Relaxed structures: GeSi2N4

Films of GeSi2N4 with (010) faces were cut to different thicknesses. Each has the bulk's composition, and bare surfaces. Indices refer to the conventional cell of the ordered crystal (P21/m). On the hexagonal axes of the simpler crystal in which Si and Ge aren't told apart, (010) is of the type {0001}. The in-plane lattice was held at the bulk's, and all atoms relaxed.

The (010) surface of GeSi2N4 (P21/m), 4.4 Å film, relaxed in PBEsol (GPAW):
21
Lattice="7.8046 0.0029 0 -3.8422 6.7487 0 0 0 15.9648" pbc="T T F"
N 0.106 4.451 6.14
N 2.434 0.473 6.44
N 6.377 1.906 6.387
N 3.078 4.534 6.489
Ge -1.44 5.488 6.578
Si -0.075 2.77 6.651
Si 1.612 5.199 6.681
Si 2.412 1.307 7.982
Ge 5.54 1.453 7.982
N 3.866 2.279 7.982
N 1.021 2.475 7.982
Si 3.819 4.038 7.982
N -2.253 4.553 7.982
N 1.252 6.305 7.982
Si -0.075 2.77 9.314
Si 1.612 5.199 9.284
Ge -1.44 5.488 9.387
N 2.434 0.473 9.525
N 3.078 4.534 9.476
N 6.377 1.906 9.577
N 0.106 4.451 9.825

The (010) surface of GeSi2N4 (P21/m), 5.9 Å film, relaxed in PBEsol (GPAW):
28
Lattice="7.8046 0.0029 0 -3.8422 6.7487 0 0 0 17.4472" pbc="T T F"
N 0.111 4.464 6.234
N 6.39 2.073 6.332
N 2.578 0.385 6.413
N 2.95 4.477 6.457
Ge -1.442 5.426 6.668
Si -0.017 2.803 6.753
Si 1.564 5.246 6.787
Ge 5.539 1.501 7.815
Si 2.451 1.266 7.866
Si 3.764 4.029 7.864
N 1.013 2.283 8.014
N 3.863 2.289 7.987
N -2.431 4.697 8.012
N 1.44 6.405 8.031
N 2.522 0.347 9.417
N 6.394 2.054 9.436
N 2.949 4.468 9.433
N 0.099 4.462 9.46
Si 0.199 2.723 9.583
Ge -1.577 5.25 9.633
Si 1.512 5.486 9.581
Si 2.399 1.505 10.66
Si 3.98 3.948 10.695
Ge 5.404 1.326 10.779
N 1.012 2.274 10.991
N 1.384 6.367 11.035
N -2.428 4.679 11.115
N 3.852 2.287 11.213

The (010) surface of GeSi2N4 (P21/m), 7.4 Å film, relaxed in PBEsol (GPAW):
35
Lattice="7.8046 0.0029 0 -3.8422 6.7487 0 0 0 18.9297" pbc="T T F"
N 0.109 4.461 6.19
N 6.409 2.041 6.345
N 2.568 0.369 6.448
N 2.946 4.499 6.491
Ge -1.473 5.401 6.589
Si 0.002 2.793 6.703
Si 1.55 5.271 6.746
Si 2.467 1.246 7.925
Ge 5.55 1.538 7.866
Si 3.73 4.014 7.918
N -2.414 4.602 7.946
N 1.059 2.322 7.976
N 3.859 2.28 7.952
N 1.375 6.432 7.99
N 2.373 0.357 9.465
N 6.468 1.932 9.465
Si 0.208 2.708 9.465
N 0.108 4.461 9.465
N 3.004 4.558 9.465
Ge -1.587 5.259 9.465
Si 1.532 5.502 9.465
N 1.375 6.432 10.939
Si 2.467 1.246 11.004
N 1.059 2.322 10.954
N 3.859 2.28 10.978
Si 3.73 4.014 11.012
N -2.414 4.602 10.983
Ge 5.55 1.538 11.064
Si 0.002 2.793 12.227
Si 1.55 5.271 12.184
Ge -1.473 5.401 12.341
N 2.946 4.499 12.439
N 2.568 0.369 12.481
N 6.409 2.041 12.585
N 0.109 4.461 12.74
